Relaxed structures: SrHfTe6

Sheets with different numbers of (001) layers were taken from layered SrHfTe6, stacked as in the bulk. Indices refer to the conventional cell of the ordered crystal (Amm2). Each sheet stands free in vacuum, and its atoms and in-plane lattice relaxed.

A sheet of SrHfTe6 (Amm2), 1 layer, relaxed in PBE+D3(BJ) (GPAW):
8
Lattice="4.3336 0 0 0 4.2537 0 0 0 22.1396" pbc="T T F"
Te 0 2.127 6.433
Te 2.167 0 6.524
Sr 0 0 9.228
Te 2.167 2.127 10.49
Te 0 0 12.516
Hf 2.167 2.127 13.432
Te 2.167 0 15.648
Te 0 2.127 15.635

A sheet of SrHfTe6 (Amm2), 2 layers, relaxed in PBE+D3(BJ) (GPAW):
16
Lattice="4.3357 0 0 0 4.2431 0 0 0 34.7732" pbc="T T F"
Te 0 2.122 6.419
Te 2.168 0 6.528
Sr 0 0 9.225
Te 2.168 2.122 10.486
Te 0 0 12.52
Hf 2.168 2.122 13.434
Te 2.168 0 15.643
Te 0 2.122 15.624
Te 2.168 2.122 19.087
Te 0 0 19.171
Sr 2.168 0 21.856
Te 0 2.122 23.124
Te 2.168 0 25.15
Hf 0 2.122 26.065
Te 0 0 28.282
Te 2.168 2.122 28.266
